Crystal record: GeSb2S2Te2 (R3m)

The starting structure is that of GeSb2Te4 (R3m), with 1/2 of the Te replaced by S in one ordered arrangement.

Method
Structure relaxed by rev-vdW-DF2 in the program VASP. Also run on that structure: the hybrid HSEsol (VASP).

Computing times, on virtual CPUs of a shared server
Method | k-points | One run
rev-vdW-DF2 (VASP) | 7×7×7 | 1.8 min on 4 CPUs
rSCAN (VASP) | 7×7×7 | 4.5 min on 1 CPU
HSEsol (VASP) | 4×4×4 | 12 min on 8 CPUs
One run is the wall time to compute the 7-atom cell from scratch, at fixed geometry with those k-points, plus any analysis of its bands, orbitals and charges, which differs between methods.

Spin-orbit coupling is left out of the properties listed below, though the crystal holds Sb and Te. The formation energy's elemental references include the S8 molecule.

Properties
Method | Band gap (eV) | Formation energy (eV/atom) | Volume per atom (Å³)
rev-vdW-DF2 | 0.22 | −0.231 | 26.94
HSEsol | 0.39 | n/a | n/a

The rev-vdW-DF2 gap is so narrow that the bands may be crossed or inverted.

Structure
The crystal is trigonal (R3m). Its primitive cell in POSCAR format:
GeSb2S2Te2
1.0
4.0898 0 0
-2.0449 -3.5418 0
0 2.3612 -13.017
S Ge Sb Te
2 1 2 2
Direct
0.2934 0.5868 0.8802
0.7047 0.4094 0.1141
0.4221 0.8443 0.2664
0.5813 0.1627 0.744
0.0024 0.0048 0.0073
0.1274 0.2547 0.3821
0.8686 0.7373 0.6059

Ge has 3 Te at 2.80 Å.